Relaxed structures: Hf3S5Te

In Hf3S5Te, every Hf atom was replaced by Ti or Sn. Each began in the structure of Hf3S5Te, and the atoms and the lattice relaxed within its symmetry.

Hf3S5Te (P31m), relaxed in r2SCAN+D3(BJ) (VASP):
{"group": "P31m", "cell": {"a": 6.364, "c": 6.22}, "sites": [["Hf", "3c", 0, 0.341, 0.0101], ["S", "2b", "1/3", "2/3", 0.7808], ["S", "3c", 0, 0.6718, 0.2335], ["Te", "1a", 0, 0, 0.7078]]}

Hf3S5Te (P31m), relaxed in rev-vdW-DF2 (VASP):
{"group": "P31m", "cell": {"a": 6.346, "c": 6.166}, "sites": [["Hf", "3c", 0, 0.3407, 0.0103], ["S", "2b", "1/3", "2/3", 0.7749], ["S", "3c", 0, 0.6715, 0.2391], ["Te", "1a", 0, 0, 0.7022]]}

Hf3S5Te (P31m), relaxed in vdW-DF-cx (SIESTA):
{"group": "P31m", "cell": {"a": 6.334, "c": 6.152}, "sites": [["Hf", "3c", 0, 0.3413, 0.0102], ["S", "2b", "1/3", "2/3", 0.7732], ["S", "3c", 0, 0.6714, 0.2404], ["Te", "1a", 0, 0, 0.7019]]}

Ti3S5Te (P31m), relaxed in rev-vdW-DF2 (VASP):
{"group": "P31m", "cell": {"a": 5.951, "c": 5.978}, "sites": [["S", "2b", "1/3", "2/3", 0.7687], ["S", "3c", 0, 0.6727, 0.2413], ["Te", "1a", 0, 0, 0.7005], ["Ti", "3c", 0, 0.344, 0.0127]]}

Ti3S5Te (P31m), relaxed in vdW-DF-cx (SIESTA):
{"group": "P31m", "cell": {"a": 5.946, "c": 6.003}, "sites": [["S", "2b", "1/3", "2/3", 0.7686], ["S", "3c", 0, 0.6724, 0.2418], ["Te", "1a", 0, 0, 0.6994], ["Ti", "3c", 0, 0.344, 0.0126]]}

Sn3S5Te (P31m), relaxed in r2SCAN+D3(BJ) (VASP):
{"group": "P31m", "cell": {"a": 6.467, "c": 6.18}, "sites": [["S", "2b", "1/3", "2/3", 0.7732], ["S", "3c", 0, 0.6667, 0.2412], ["Sn", "3c", 0, 0.3414, 0.0063], ["Te", "1a", 0, 0, 0.711]]}

Sn3S5Te (P31m), relaxed in rev-vdW-DF2 (VASP):
{"group": "P31m", "cell": {"a": 6.522, "c": 6.054}, "sites": [["S", "2b", "1/3", "2/3", 0.7646], ["S", "3c", 0, 0.6659, 0.2501], ["Sn", "3c", 0, 0.3418, 0.0063], ["Te", "1a", 0, 0, 0.7017]]}

Sn3S5Te (P31m), relaxed in vdW-DF-cx (SIESTA):
{"group": "P31m", "cell": {"a": 6.564, "c": 5.981}, "sites": [["S", "2b", "1/3", "2/3", 0.7586], ["S", "3c", 0, 0.6661, 0.2554], ["Sn", "3c", 0, 0.3417, 0.006], ["Te", "1a", 0, 0, 0.6984]]}

Ti3S5Te (P31m), held on the lattice of Hf3S5Te, relaxed in r2SCAN+D3(BJ) (VASP):
{"group": "P31m", "cell": {"a": 6.364, "c": 6.22}, "sites": [["S", "2b", "1/3", "2/3", 0.7975], ["S", "3c", 0, 0.6775, 0.2131], ["Te", "1a", 0, 0, 0.7254], ["Ti", "3c", 0, 0.3483, 0.0134]]}

Ti3S5Te (P31m), held on the lattice of Hf3S5Te, relaxed in rev-vdW-DF2 (VASP):
{"group": "P31m", "cell": {"a": 6.346, "c": 6.166}, "sites": [["S", "2b", "1/3", "2/3", 0.7926], ["S", "3c", 0, 0.6781, 0.217], ["Te", "1a", 0, 0, 0.7204], ["Ti", "3c", 0, 0.3497, 0.0144]]}

Ti3S5Te (P31m), held on the lattice of Hf3S5Te, relaxed in vdW-DF-cx (SIESTA):
{"group": "P31m", "cell": {"a": 6.334, "c": 6.153}, "sites": [["S", "2b", "1/3", "2/3", 0.7902], ["S", "3c", 0, 0.6775, 0.2198], ["Te", "1a", 0, 0, 0.718], ["Ti", "3c", 0, 0.3498, 0.014]]}
